Crystal record: Ag2MnGaSe4 (Aem2)

Ag2MnGaSe4 was modelled from Ag2MnGaSe4 (I-4) by rearranging the Mn and Ag atoms into a pattern of space group Aem2.

Method
PBEsol: plane-wave DFT (VASP), gave the structure
SevenNet-0: machine-learned potential, relaxed for itself

Computing times, on virtual CPUs of a shared Intel Xeon server
Method | k-points | One run
PBEsol (VASP) | 5×5×4 | not given
r2SCAN (VASP) | 5×5×4 | not given
TM (VASP) | 5×5×4 | not given
HSE06 (VASP) | 3×3×2 | not given
SevenNet-0 | n/a | under 1 s on 1 CPU
PBEsol+DMFT (w2dynamics) | 6×6×4 | 19 min on 16 CPUs
One run is the wall time to compute the 16-atom cell from scratch, at fixed geometry with those k-points, plus any analysis of its bands, orbitals and charges, which differs between methods. DMFT's k-points and times are for primitive cells, which can have fewer atoms, and one run covers its bands and all the iterations of its loop.

The formation energy's elemental references include antiferromagnetic fcc Mn. The density of states is a broadened average over interpolated bands, and can be 20% or more from the value at the Fermi level itself. The spins were started parallel, and another order may lie lower.

Properties
Method | Formation energy (eV/atom) | Spin moment per atom (μB) | Volume per atom (Å³) | Density of states within 0.4 eV of E_F (states/eV per atom)
PBEsol | −0.266 | 0.51 | 24.14 | 0.35
SevenNet-0 | −0.350 | n/a | 25.99 | n/a

It has no band gap in PBEsol, and the states at the Fermi level are mainly Se p, Ag d and Mn d. Dynamical mean-field theory (PBEsol+DMFT in w2dynamics; U = 6 eV and J = 0.76 eV on Mn d; a static U of 3 eV on Se p) describes the paramagnet at 600 K. Such results depend on U and J, and some true Mott insulators stay metals. The paramagnet is a metal whose carriers scatter off the localised d electrons of Mn, so no mass enhancement is given. It has unscreened d moments of up to 4.3 μB.

Stability
At 0 K, SevenNet-0 finds a vibration that is very soft or unstable. In PBEsol another ordering, of space group C2, lies 18 meV/atom lower.

Structure
The crystal is orthorhombic (Aem2). Its primitive cell in fractional coordinates:
a, b, c = 7.053, 7.053, 8.189 Å; α, β, γ = 90°, 90°, 71.5°
Mn 0.504 0.504 0
Mn 0.004 0.004 0
Ag 0.9972 0.9972 0.5
Ag 0.4972 0.4972 0.5
Ag 0.4973 0.9973 0.7602
Ag 0.9973 0.4973 0.2398
Ga 0.0012 0.5012 0.7495
Ga 0.5012 0.0012 0.2505
Se 0.1344 0.6344 0.9856
Se 0.615 0.115 0.4936
Se 0.1123 0.1387 0.7597
Se 0.6123 0.6387 0.2403
Se 0.115 0.615 0.5064
Se 0.6344 0.1344 0.0144
Se 0.6387 0.6123 0.7597
Se 0.1387 0.1123 0.2403